Relaxed structures: BeO

A uniaxial stress strained BeO along [001]. Positive strain is tensile. The atoms and the rest of the lattice relaxed, so that the only stress is the imposed one.

BeO (P42/mnm), -1% uniaxial strain along [001], relaxed in r2SCAN (VASP):
{"group": "P4_2/mnm", "cell": {"a": 4.623, "c": 2.659}, "sites": [["Be", "4f", 0.1734, 0.1734, 0], ["O", "4g", 0.1883, 0.8117, 0]]}

BeO (P42/mnm), -1% uniaxial strain along [001], relaxed in PBEsol (Quantum ESPRESSO):
{"group": "P4_2/mnm", "cell": {"a": 4.612, "c": 2.657}, "sites": [["Be", "4f", 0.1731, 0.1731, 0], ["O", "4g", 0.188, 0.812, 0]]}

BeO (P42/mnm), -1% uniaxial strain along [001], relaxed in r2SCAN-L (VASP):
{"group": "P4_2/mnm", "cell": {"a": 4.628, "c": 2.66}, "sites": [["Be", "4f", 0.1736, 0.1736, 0], ["O", "4g", 0.1882, 0.8118, 0]]}

BeO (P42/mnm), -0.5% uniaxial strain along [001], relaxed in r2SCAN (VASP):
{"group": "P4_2/mnm", "cell": {"a": 4.617, "c": 2.672}, "sites": [["Be", "4f", 0.1736, 0.1736, 0], ["O", "4g", 0.1886, 0.8114, 0]]}

BeO (P42/mnm), -0.5% uniaxial strain along [001], relaxed in PBEsol (Quantum ESPRESSO):
{"group": "P4_2/mnm", "cell": {"a": 4.607, "c": 2.67}, "sites": [["Be", "4f", 0.1733, 0.1733, 0], ["O", "4g", 0.1884, 0.8116, 0]]}

BeO (P42/mnm), -0.5% uniaxial strain along [001], relaxed in r2SCAN-L (VASP):
{"group": "P4_2/mnm", "cell": {"a": 4.623, "c": 2.674}, "sites": [["Be", "4f", 0.1738, 0.1738, 0], ["O", "4g", 0.1885, 0.8115, 0]]}

BeO (P42/mnm), +0.5% uniaxial strain along [001], relaxed in r2SCAN (VASP):
{"group": "P4_2/mnm", "cell": {"a": 4.607, "c": 2.699}, "sites": [["Be", "4f", 0.1739, 0.1739, 0], ["O", "4g", 0.1892, 0.8108, 0]]}

BeO (P42/mnm), +0.5% uniaxial strain along [001], relaxed in PBEsol (Quantum ESPRESSO):
{"group": "P4_2/mnm", "cell": {"a": 4.595, "c": 2.697}, "sites": [["Be", "4f", 0.1736, 0.1736, 0], ["O", "4g", 0.189, 0.811, 0]]}

BeO (P42/mnm), +0.5% uniaxial strain along [001], relaxed in r2SCAN-L (VASP):
{"group": "P4_2/mnm", "cell": {"a": 4.612, "c": 2.7}, "sites": [["Be", "4f", 0.174, 0.174, 0], ["O", "4g", 0.1891, 0.8109, 0]]}

BeO (P42/mnm), +1% uniaxial strain along [001], relaxed in r2SCAN (VASP):
{"group": "P4_2/mnm", "cell": {"a": 4.601, "c": 2.712}, "sites": [["Be", "4f", 0.174, 0.174, 0], ["O", "4g", 0.1895, 0.8105, 0]]}

BeO (P42/mnm), +1% uniaxial strain along [001], relaxed in PBEsol (Quantum ESPRESSO):
{"group": "P4_2/mnm", "cell": {"a": 4.589, "c": 2.711}, "sites": [["Be", "4f", 0.1738, 0.1738, 0], ["O", "4g", 0.1894, 0.8106, 0]]}

BeO (P42/mnm), +1% uniaxial strain along [001], relaxed in r2SCAN-L (VASP):
{"group": "P4_2/mnm", "cell": {"a": 4.606, "c": 2.714}, "sites": [["Be", "4f", 0.1742, 0.1742, 0], ["O", "4g", 0.1894, 0.8106, 0]]}

BeO (P42/mnm), +1% uniaxial strain along [001], other dimensions held, relaxed in r2SCAN (VASP):
{"group": "P4_2/mnm", "cell": {"a": 4.612, "c": 2.712}, "sites": [["Be", "4f", 0.174, 0.174, 0], ["O", "4g", 0.1894, 0.8106, 0]]}

BeO (P42/mnm), +1% uniaxial strain along [001], other dimensions held, relaxed in PBEsol (Quantum ESPRESSO):
{"group": "P4_2/mnm", "cell": {"a": 4.601, "c": 2.711}, "sites": [["Be", "4f", 0.1737, 0.1737, 0], ["O", "4g", 0.1892, 0.8108, 0]]}

BeO (P42/mnm), +1% uniaxial strain along [001], other dimensions held, relaxed in r2SCAN-L (VASP):
{"group": "P4_2/mnm", "cell": {"a": 4.617, "c": 2.714}, "sites": [["Be", "4f", 0.1742, 0.1742, 0], ["O", "4g", 0.1892, 0.8108, 0]]}
